Relaxed structures: In7P6As

In In7P6As, one In atom in 21 (site 2 of 7) was replaced by Ge, Cd or Pb. All runs used one cell of 42 atoms, in which the atoms and the lattice relaxed.

Ge substituting for In (site 2 of 7) in In7P6As (R3m), 1 in 21, relaxed in r2SCAN:
42
Lattice="6.292 -3.6327 0.0009 6.2937 3.6356 0.0004 -2.0948 1.2094 23.9048" pbc="T T T"
P 4.211 -2.431 0.828
P 2.099 1.228 0.828
P 6.279 1.203 0.829
In 4.2 -2.425 3.397
In 2.1 1.215 3.397
In 6.291 1.209 3.398
P 2.099 -1.212 4.229
P 6.294 -1.211 4.24
P 4.197 2.423 4.24
In 2.097 -1.211 6.795
In 6.293 -1.212 6.803
In 4.198 2.424 6.802
P 0.001 -0.001 7.645
P 4.195 0 7.64
P 8.391 0.003 7.64
In 0.002 -0.001 10.208
In 4.196 0 10.199
In 8.392 0.002 10.2
P 4.193 -2.421 11.049
P 2.102 1.214 11.048
P 6.293 1.209 11.048
In 4.189 -2.418 13.602
In 2.105 1.215 13.601
In 6.294 1.205 13.601
As 2.085 -1.204 14.562
As 6.293 -1.224 14.562
As 4.208 2.431 14.561
In 2.085 -1.204 17.195
In 6.293 -1.225 17.195
In 4.21 2.431 17.194
P 4.196 0.001 17.989
P 8.391 0.002 17.989
P -0.001 0 18.151
In 4.198 -0.001 20.525
In 8.394 0 20.526
Ge 0.003 -0.002 20.569
P 4.278 -2.47 21.321
P 2.02 1.166 21.322
P 6.294 1.303 21.322
In -2.071 1.196 23.901
In 2.081 1.197 23.901
In 6.297 1.235 23.901

Ge substituting for In (site 2 of 7) in In7P6As (R3m), 1 in 21, relaxed in PBEsol:
42
Lattice="6.2657 -3.6175 0.0017 6.2685 3.6223 0.0009 -2.0836 1.203 23.7569" pbc="T T T"
In 0.028 -0.016 0.01
In 4.155 -0.014 0.01
In 8.358 0.031 0.011
P 4.196 -2.423 0.821
P 2.091 1.228 0.821
P 6.251 1.198 0.822
In 4.184 -2.416 3.38
In 2.092 1.212 3.38
In 6.265 1.204 3.381
P 2.09 -1.207 4.195
P 6.268 -1.206 4.211
P 4.181 2.414 4.21
In 2.089 -1.206 6.749
In 6.268 -1.207 6.76
In 4.182 2.415 6.759
P 0.002 -0.001 7.592
P 4.178 0.001 7.586
P 8.357 0.004 7.587
In 0.003 -0.002 10.142
In 4.179 0 10.132
In 8.359 0.003 10.133
P 4.175 -2.411 10.976
P 2.095 1.21 10.974
P 6.268 1.204 10.975
In 4.171 -2.408 13.513
In 2.099 1.211 13.511
In 6.27 1.199 13.512
As 2.076 -1.199 14.474
As 6.268 -1.22 14.474
As 4.193 2.422 14.473
In 2.077 -1.199 17.095
In 6.269 -1.22 17.094
In 4.194 2.421 17.093
P 4.18 0.001 17.879
P 8.358 0.002 17.879
P 0 0 18.044
Ge 0.005 -0.003 20.444
In 4.185 -0.003 20.402
In 8.363 -0.001 20.403
P 4.27 -2.465 21.195
P 2.006 1.156 21.193
P 6.271 1.307 21.194

Cd substituting for In (site 2 of 7) in In7P6As (R3m), 1 in 21, relaxed in r2SCAN:
42
Lattice="6.2864 -3.6295 0.001 6.2858 3.6283 0.0005 -2.0926 1.2082 24.0229" pbc="T T T"
In 6.278 -3.625 0.002
In 4.2 0.005 0.001
In 8.382 -0.012 0.002
P 4.185 -2.416 0.871
P 2.096 1.201 0.871
P 6.294 1.213 0.872
In 4.19 -2.419 3.418
In 2.096 1.206 3.417
In 6.289 1.21 3.418
P 2.097 -1.21 4.277
P 6.287 -1.211 4.271
P 4.191 2.418 4.27
In 2.097 -1.211 6.826
In 6.287 -1.21 6.821
In 4.191 2.418 6.821
P 0 0 7.672
P 4.193 -0.001 7.675
P 8.383 -0.002 7.676
In 0.001 0 10.224
In 4.192 -0.001 10.229
In 8.382 -0.002 10.229
P 4.193 -2.421 11.079
P 2.095 1.208 11.079
P 6.287 1.21 11.079
In 4.196 -2.423 13.632
In 2.092 1.206 13.632
In 6.287 1.213 13.632
As 2.103 -1.214 14.611
As 6.288 -1.204 14.611
As 4.186 2.415 14.61
In 2.083 -1.203 17.278
In 6.288 -1.228 17.278
In 4.206 2.426 17.277
P 0.002 -0.001 18.086
P 4.193 -0.001 18.1
P 8.383 -0.002 18.1
Cd 0.003 -0.001 20.663
In 4.193 -0.002 20.69
In 8.384 -0.002 20.69
P 4.189 -2.419 21.49
P 2.102 1.21 21.489
P 6.289 1.203 21.49

Cd substituting for In (site 2 of 7) in In7P6As (R3m), 1 in 21, relaxed in PBEsol:
42
Lattice="6.254 -3.6108 0.0005 6.2535 3.6099 0.0003 -2.0832 1.2027 23.9077" pbc="T T T"
In 6.245 -3.605 -0.001
In 4.179 0.005 -0.001
In 8.338 -0.011 -0.001
P 4.163 -2.403 0.864
P 2.085 1.195 0.863
P 6.261 1.207 0.864
In 4.168 -2.406 3.398
In 2.085 1.201 3.398
In 6.256 1.204 3.398
P 6.255 -1.204 4.246
P 4.17 2.406 4.246
P 2.086 -1.204 4.253
In 2.086 -1.204 6.79
In 6.255 -1.204 6.785
In 4.169 2.406 6.785
P 0 0 7.631
P 4.171 0 7.635
P 8.339 -0.002 7.635
In 0 0 10.172
In 4.17 0 10.176
In 8.339 -0.001 10.177
P 4.171 -2.408 11.023
P 2.084 1.202 11.023
P 6.255 1.204 11.023
In 4.174 -2.41 13.563
In 2.081 1.2 13.562
In 6.254 1.208 13.563
As 2.091 -1.207 14.548
As 6.255 -1.198 14.548
As 4.164 2.403 14.547
In 2.07 -1.195 17.202
In 6.254 -1.222 17.202
In 4.185 2.415 17.202
P 0.001 0 18.019
P 4.17 -0.001 18.02
P 8.339 -0.001 18.02
Cd 0.001 -0.001 20.568
In 4.17 -0.001 20.596
In 8.339 -0.001 20.596
P 4.176 -2.411 21.382
P 2.08 1.199 21.382
P 6.255 1.209 21.383

Pb substituting for In (site 2 of 7) in In7P6As (R3m), 1 in 21, spin-polarized, relaxed in r2SCAN:
42
Lattice="6.3252 -3.6518 0.0004 6.3254 3.6523 0.0002 -2.1072 1.2166 24.0532" pbc="T T T"
In 6.311 -3.644 0.075
In 4.232 0.008 0.076
In 8.434 -0.017 0.076
P 4.206 -2.428 0.897
P 2.109 1.204 0.897
P 6.337 1.224 0.897
In 4.214 -2.433 3.467
In 2.109 1.212 3.466
In 6.33 1.22 3.467
P 2.109 -1.218 4.303
P 6.326 -1.217 4.289
P 4.217 2.434 4.289
In 2.109 -1.218 6.865
In 6.326 -1.217 6.856
In 4.217 2.434 6.855
P -0.002 0.001 7.687
P 4.219 0.001 7.69
P 8.434 -0.002 7.69
In 0 0 10.248
In 4.218 0 10.252
In 8.434 -0.001 10.253
P 4.218 -2.435 11.086
P 2.108 1.216 11.085
P 6.326 1.219 11.085
In 4.22 -2.436 13.64
In 2.105 1.215 13.64
In 6.326 1.221 13.64
As 2.113 -1.22 14.587
As 6.325 -1.212 14.586
As 4.213 2.433 14.586
In 2.125 -1.227 17.221
In 6.325 -1.197 17.221
In 4.2 2.425 17.221
P 0 0 17.994
P 4.217 0 18.085
P 8.434 0 18.085
In 4.218 -0.001 20.642
In 8.435 -0.001 20.642
Pb 0.002 -0.001 20.69
P 4.115 -2.376 21.559
P 6.327 1.097 21.56
P 2.213 1.277 21.559

Pb substituting for In (site 2 of 7) in In7P6As (R3m), 1 in 21, spin-polarized, relaxed in PBEsol:
42
Lattice="6.2945 -3.6341 0.0008 6.295 3.6351 0.0004 -2.0959 1.2101 23.9351" pbc="T T T"
In 6.282 -3.627 0.076
In 4.211 0.008 0.076
In 8.394 -0.015 0.076
P 4.186 -2.417 0.893
P 2.099 1.199 0.892
P 6.306 1.218 0.893
In 4.194 -2.421 3.449
In 2.099 1.206 3.449
In 6.3 1.214 3.449
P 2.1 -1.212 4.281
P 6.296 -1.211 4.267
P 4.197 2.423 4.267
In 2.099 -1.212 6.831
In 6.295 -1.211 6.821
In 4.197 2.423 6.82
P -0.002 0.001 7.646
P 4.199 0.001 7.651
P 8.393 -0.002 7.651
In 0 0 10.195
In 4.199 0 10.201
In 8.394 -0.001 10.201
P 4.198 -2.424 11.028
P 2.098 1.21 11.028
P 6.296 1.213 11.028
In 4.2 -2.425 13.57
In 2.096 1.209 13.57
In 6.296 1.216 13.57
As 2.103 -1.214 14.518
As 6.295 -1.207 14.517
As 4.193 2.421 14.517
In 2.115 -1.221 17.143
In 6.295 -1.192 17.142
In 4.18 2.413 17.142
P 0 0 17.909
P 4.197 0 17.999
P 8.394 0 17.999
In 4.199 -0.001 20.543
In 8.396 -0.001 20.543
Pb 0.003 -0.002 20.588
P 4.101 -2.367 21.454
P 6.297 1.097 21.455
P 2.199 1.268 21.455
